Relaxed structures: Ge6S3Se2Te

One point defect at a time was put into Ge6S3Se2Te: Te-on-S antisite (site 2 of 3); Se vacancy (site 1 of 2); Te-on-Se antisite (site 1 of 2). The perfect cell has 36 atoms. Its lattice was held, and the atoms relaxed.

A neutral Te-on-S antisite (site 2 of 3) in Ge6S3Se2Te (P3m1), 36-atom cell, relaxed in PBEsol (GPAW):
{"group": "P31m", "cell": {"a": 6.728, "c": 19.388}, "sites": [["Ge", "1a", 0, 0, 0.323], ["Ge", "1a", 0, 0, 0.85], ["Ge", "2b", "1/3", "2/3", 0.3216], ["Ge", "2b", "1/3", "2/3", 0.8447], ["Ge", "3c", 0, 0.3337, 0.154], ["Ge", "3c", 0, 0.3612, 0.6559], ["Ge", "3c", 0, 0.6615, 0.4901], ["Ge", "3c", 0, 0.6667, 0.0003], ["S", "1a", 0, 0, 0.0877], ["S", "2b", "1/3", "2/3", 0.0879], ["S", "2b", "1/3", "2/3", 0.5847], ["S", "3c", 0, 0.3315, 0.934], ["Se", "3c", 0, 0.3266, 0.4162], ["Se", "3c", 0, 0.666, 0.2479], ["Te", "1a", 0, 0, 0.5842], ["Te", "3c", 0, 0.6746, 0.7608]]}

A neutral Te-on-Se antisite (site 1 of 2) in Ge6S3Se2Te (P3m1), 36-atom cell, relaxed in PBEsol (GPAW):
{"group": "P31m", "cell": {"a": 6.728, "c": 19.388}, "sites": [["Ge", "1a", 0, 0, 0.4985], ["Ge", "1a", 0, 0, 0.9981], ["Ge", "2b", "1/3", "2/3", 0.4978], ["Ge", "2b", "1/3", "2/3", 0.9965], ["Ge", "3c", 0, 0.3333, 0.842], ["Ge", "3c", 0, 0.3505, 0.328], ["Ge", "3c", 0, 0.6658, 0.1514], ["Ge", "3c", 0, 0.6666, 0.6518], ["S", "3c", 0, 0.325, 0.0852], ["S", "3c", 0, 0.3334, 0.5861], ["S", "3c", 0, 0.6636, 0.9306], ["Se", "2b", "1/3", "2/3", 0.2504], ["Se", "3c", 0, 0.6703, 0.4238], ["Te", "1a", 0, 0, 0.2496], ["Te", "1a", 0, 0, 0.7558], ["Te", "2b", "1/3", "2/3", 0.756]]}
